Relaxed structures: Sc6PtSn2

One point defect at a time was put into Sc6PtSn2: Sc vacancy (13-fold site); Sc vacancy (14-fold site); Pt interstitial. The perfect cell has 27 atoms. Its lattice was held, and the atoms relaxed.

Sc6PtSn2 (P31m), relaxed in r2SCAN:
{"group": "P31m", "cell": {"a": 7.965, "c": 3.703}, "sites": [["Pt", "1a", 0, 0, 0], ["Sc", "3c", 0, 0.2482, 0.5], ["Sc", "3c", 0, 0.6134, 0], ["Sn", "2b", "1/3", "2/3", 0.4999]]}

A neutral Sc vacancy (13-fold site) in Sc6PtSn2 (P31m), 27-atom cell, relaxed in r2SCAN:
26
Lattice="7.9652 0 -3.7034 -3.9826 6.8981 -3.7034 3.9826 6.8981 3.7034" pbc="T T T"
Sc 4.967 5.207 -5.674
Sc 4.967 8.589 -5.674
Sc 1.896 6.898 -5.351
Pt 4.048 6.898 -3.78
Sc 7.138 6.898 -3.778
Sc 6.343 2.64 -3.713
Sc 6.343 11.156 -3.713
Sc 2.583 4.088 -3.622
Sc 2.583 9.709 -3.622
Sn -0.008 4.589 -1.99
Sn -0.008 9.207 -1.99
Sn 7.951 4.579 -1.935
Sc 5.001 5.228 -1.875
Sc 2.065 6.898 -1.874
Sc 5.001 8.569 -1.875
Sn 7.951 9.218 -1.935
Sc 0.995 1.662 -1.7
Sc 0.995 12.135 -1.7
Sn 4.002 2.285 -1.647
Sn 4.002 11.511 -1.647
Sc 2.412 4.326 -0.06
Sc 2.412 9.47 -0.06
Sc 7.149 6.898 0.008
Pt 11.535 6.898 0.042
Pt 4.161 6.898 0.07
Sc 1.957 6.898 1.693

A neutral Sc vacancy (13-fold site) in Sc6PtSn2 (P31m), 27-atom cell, relaxed in PBEsol:
26
Lattice="7.9842 0 -3.5587 -3.9921 6.9145 -3.5587 3.9921 6.9145 3.5587" pbc="T T T"
Sc 5 5.196 -5.42
Sc 5 8.633 -5.42
Sc 1.885 6.915 -5.178
Sc 6.385 2.639 -3.567
Pt 4.028 6.915 -3.619
Sc 7.132 6.915 -3.603
Sc 6.385 11.19 -3.567
Sc 2.55 4.129 -3.505
Sc 2.55 9.7 -3.505
Sn 0 4.61 -1.881
Sn 7.979 4.585 -1.857
Sn 0 9.219 -1.881
Sn 7.979 9.244 -1.857
Sc 5.024 5.218 -1.796
Sc 2.024 6.915 -1.804
Sc 5.024 8.611 -1.796
Sc 1.016 1.684 -1.674
Sc 1.016 12.145 -1.674
Sn 4 2.282 -1.613
Sn 4 11.547 -1.613
Sc 2.45 4.331 -0.035
Pt 4.083 6.915 0.043
Sc 7.143 6.915 -0.013
Pt 11.655 6.915 0.043
Sc 2.45 9.498 -0.035
Sc 1.94 6.915 1.664

A neutral Sc vacancy (14-fold site) in Sc6PtSn2 (P31m), 27-atom cell, relaxed in r2SCAN:
26
Lattice="7.9652 0 -3.7034 -3.9826 6.8981 -3.7034 3.9826 6.8981 3.7034" pbc="T T T"
Sc 2.016 6.898 -5.629
Sc 5.008 5.263 -5.427
Sc 5.008 8.533 -5.427
Sc 7.473 6.898 -3.857
Sc 6.46 2.692 -3.656
Pt -3.886 6.898 -3.681
Sc -0.899 6.898 -3.701
Sc 6.46 11.104 -3.656
Sc 2.495 4.317 -3.627
Pt 3.834 6.898 -3.641
Sc 2.495 9.48 -3.627
Sn -0.087 4.463 -2.031
Sn -0.087 9.333 -2.031
Sn 3.985 2.366 -1.77
Sn 7.981 4.58 -1.782
Sc 5.041 5.262 -1.838
Sc 5.041 8.534 -1.838
Sn 7.981 9.216 -1.782
Sn 3.985 11.43 -1.77
Sc 9.947 6.898 -1.675
Sc 2.286 4.424 -0.119
Pt 3.661 6.898 -0.085
Sc 2.286 9.372 -0.119
Sc 7.198 6.898 0.085
Sc 4.93 5.28 1.716
Sc 4.93 8.516 1.716

A neutral Sc vacancy (14-fold site) in Sc6PtSn2 (P31m), 27-atom cell, relaxed in PBEsol:
26
Lattice="7.9842 0 -3.5587 -3.9921 6.9145 -3.5587 3.9921 6.9145 3.5587" pbc="T T T"
Sc 1.983 6.915 -5.394
Sc 5.029 5.267 -5.216
Sc 5.029 8.562 -5.216
Sc 7.487 6.915 -3.708
Sc -0.891 6.915 -3.563
Sc 6.476 2.688 -3.509
Sc 2.509 4.357 -3.475
Pt -3.917 6.915 -3.526
Pt 3.832 6.915 -3.466
Sc 2.509 9.472 -3.475
Sc 6.476 11.141 -3.509
Sn -0.101 4.46 -1.973
Sn -0.101 9.369 -1.973
Sc 5.088 5.251 -1.769
Sc 5.088 8.578 -1.769
Sn 3.983 2.383 -1.694
Sn 8.007 4.578 -1.704
Sn 8.007 9.251 -1.704
Sn 3.983 11.446 -1.694
Sc 9.947 6.915 -1.607
Sc 2.3 4.475 -0.134
Pt 3.675 6.915 -0.13
Sc 2.3 9.354 -0.134
Sc 7.215 6.915 0.089
Sc 4.944 5.287 1.657
Sc 4.944 8.542 1.657

A neutral Pt interstitial in Sc6PtSn2 (P31m), 27-atom cell, relaxed in r2SCAN:
28
Lattice="7.9652 0 -3.7034 -3.9826 6.8981 -3.7034 3.9826 6.8981 3.7034" pbc="T T T"
Sc 5.116 5.119 -5.627
Sc 2.132 6.859 -5.612
Sc 4.921 8.563 -5.646
Sc -0.822 6.796 -3.805
Sc 2.396 9.441 -3.806
Sc 6.605 10.93 -3.793
Pt 4.045 6.922 -3.675
Sc 2.457 4.292 -3.639
Sc 6.931 7.119 -3.553
Sc 6.306 2.617 -3.538
Sn 4.124 11.597 -2.421
Sn -0.039 9.056 -1.996
Sc 0.834 1.864 -1.873
Sn 3.904 2.28 -1.817
Sn 7.938 4.589 -1.783
Sc 4.955 5.209 -1.823
Sc 2.018 6.822 -1.824
Sc 9.917 6.803 -1.671
Sc 1.205 11.897 -1.725
Sc 4.752 8.753 -1.642
Sn 7.845 9.225 -1.626
Sn 0.03 4.723 -1.127
Pt 0.119 13.725 -0.067
Sc 6.872 6.99 0.035
Sc 2.614 4.277 0.142
Sc 2.006 9.157 0.104
Pt 3.742 10.906 0.086
Pt 3.958 6.768 0.159

A neutral Pt interstitial in Sc6PtSn2 (P31m), 27-atom cell, relaxed in PBEsol:
28
Lattice="7.9842 0 -3.5587 -3.9921 6.9145 -3.5587 3.9921 6.9145 3.5587" pbc="T T T"
Sc 4.952 8.625 -5.456
Sc 5.133 5.109 -5.381
Sc 2.159 6.918 -5.355
Sc 2.417 9.529 -3.657
Sc -0.811 6.761 -3.645
Sc 6.651 10.974 -3.646
Sc 2.358 4.308 -3.485
Pt 4.118 6.987 -3.539
Sc 6.358 2.646 -3.428
Sc 6.949 7.144 -3.411
Sn 4.212 11.687 -2.316
Sn -0.044 9.078 -1.97
Sc 0.843 1.865 -1.79
Sn 3.913 2.272 -1.756
Sc 4.972 5.179 -1.788
Sc 2.053 6.862 -1.809
Sn 7.959 4.6 -1.721
Sc 9.899 6.812 -1.567
Sc 4.761 8.781 -1.577
Sc 1.255 11.857 -1.643
Sn 7.836 9.252 -1.493
Sn 0.08 4.808 -1.11
Pt 0.124 13.728 -0.079
Sc 6.826 6.971 0.044
Sc 2.629 4.318 0.127
Sc 1.963 9.095 0.122
Pt 3.614 10.852 0.075
Pt 3.956 6.766 0.176
